Relaxed structures: MgO

Films of MgO were cut with (001) or (110) faces. Each has the bulk's composition, and bare surfaces. The in-plane lattice was held at the bulk's, and all atoms relaxed.

The (110) surface of MgO (Fm-3m), 8.8 Å film, relaxed in LDA (VASP):
12
Lattice="2.9429 0 0 0 4.1618 0 0 0 20.3572" pbc="T T F"
O 1.471 0 6.542
Mg 1.471 2.081 6.621
Mg 0 0 7.901
O 0 2.081 7.957
O 1.471 0 9.449
Mg 1.471 2.081 9.475
Mg 0 0 10.882
O 0 2.081 10.909
O 1.471 0 12.4
Mg 1.471 2.081 12.457
Mg 0 0 13.736
O 0 2.081 13.815
